Tetragonal Pd3InSn2 from first principles

Pd3InSn2 was modelled from Cu3InSn2 (Cmm2; itself made from Cu by substitution) by replacing Cu by Co, then replacing Co by Pd.

r2SCAN+rVV10: meta-GGA DFT (VASP), gave the structure

Computing times, on virtual CPUs of a shared Intel Xeon server
Method | k-points | One run
r2SCAN+rVV10 (VASP) | 11×11×3 | not given
SCAN+rVV10 (VASP) | 11×11×3 | not given
PBEsol+DMFT (w2dynamics) | 12×12×6 | 8.4 min on 8 CPUs
One run is the wall time to compute the 6-atom cell from scratch, at fixed geometry with those k-points, plus any analysis of its bands, orbitals and charges, which differs between methods. DMFT's k-points and times are for primitive cells, which can have fewer atoms, and one run covers its bands and all the iterations of its loop.

The cell's proportions changed by 40% as it relaxed. A machine-learned potential finds that this structure, once disturbed, distorts and gains at least 29 meV per atom. The density of states is a broadened average over interpolated bands, and can be 20% or more from the value at the Fermi level itself.

The crystal is tetragonal (P4mm). Its primitive cell in fractional coordinates:
a, b, c = 3.588, 3.588, 8.697 Å; α, β, γ = 90°, 90°, 90°
Pd 0.5 0.5 0.1472
Pd 0.5 0.5 0.4862
Pd 0 0 0.687
In 0 0 0.3663
Sn 0 0 0.0193
Sn 0.5 0.5 0.794

Property | r2SCAN+rVV10
Formation energy (eV/atom) | −0.408
Volume per atom (Å³) | 18.66
Density of states at E_F (states/eV per atom) | 0.25

It has no band gap in r2SCAN+rVV10, and the states at the Fermi level are mainly Pd d and Sn p. Dynamical mean-field theory (PBEsol+DMFT in w2dynamics; U = 5.1 eV and J = 0.7 eV on Pd d) describes the paramagnet at 600 K. Such results depend on U and J. The paramagnet is a Fermi liquid. It has a mass enhancement of 1.0 and no large unscreened d moment.